Crystal record: K2TlAsBr6 (R3)

K2TlAsBr6 was modelled from K2TlAsCl6 (R3) by replacing Cl by Br.

r2SCAN: meta-GGA DFT (our DFT code), gave the structure
HSE06: hybrid DFT (our DFT code), at the r2SCAN geometry
PBEsol: plane-wave DFT (our DFT code), relaxed for itself

Computing times, on virtual CPUs of a shared AMD EPYC server
Method | k-points | One run
r2SCAN (our DFT code) | 4×4×4 | 63 s on 1 CPU
PBEsol (our DFT code) | 4×4×4 | 41 s on 1 CPU
MS-PBEl (VASP) | 4×4×4 | not given
DSH (VASP) | 2×2×2 | not given
HSE06 (our DFT code) | 2×2×2 | 42 s on 1 CPU
One run is the wall time to compute the 10-atom cell from scratch, at fixed geometry with those k-points, plus any analysis of its bands, orbitals and charges, which differs between methods. One run of DSH (VASP) leaves out the run for its permittivity.

Spin-orbit coupling is left out of the properties listed below, though the crystal holds Tl. The formation energy's elemental references include the Br2 molecule.

The crystal is trigonal (R3). Its primitive cell in POSCAR format:
K2TlAsBr6
1.0
5.7945 -4.0072 3.9664
0.2625 -8.0807 0
5.7945 -4.0072 -3.9664
Br K As Tl
6 2 1 1
Direct
0.9762 0.1686 0.5259
0.1686 0.5259 0.9762
0.5259 0.9762 0.1686
0.4206 0.0885 0.6243
0.0885 0.6243 0.4206
0.6243 0.4206 0.0885
0.0013 0.0013 0.0013
0.5111 0.5111 0.5111
0.2982 0.2982 0.2982
0.7921 0.7921 0.7921

K has 6 Br at 3.29 to 3.43 Å; Tl has 6 Br at 3.16 to 3.27 Å; As has 6 Br at 2.67 Å.

At 0 K, r2SCAN finds no imaginary vibration at the zone centre.

Band gap (eV): r2SCAN gives 1.98, HSE06 gives 2.34, PBEsol gives 1.51
Formation energy (eV/atom): r2SCAN gives −1.273, PBEsol gives −1.161
Volume per atom (Å³): r2SCAN gives 36.31, PBEsol gives 35.03
Mean static permittivity: PBEsol gives 19.9
Bulk modulus (GPa): PBEsol gives 17
Harmonic-mean electron mass (m_e): r2SCAN gives 0.439, PBEsol gives 0.363

In r2SCAN the gap is direct; the valence edge is mainly Br p and Tl s. The hybrid DSH in the program VASP disagrees on the band gap, giving 3.02 eV.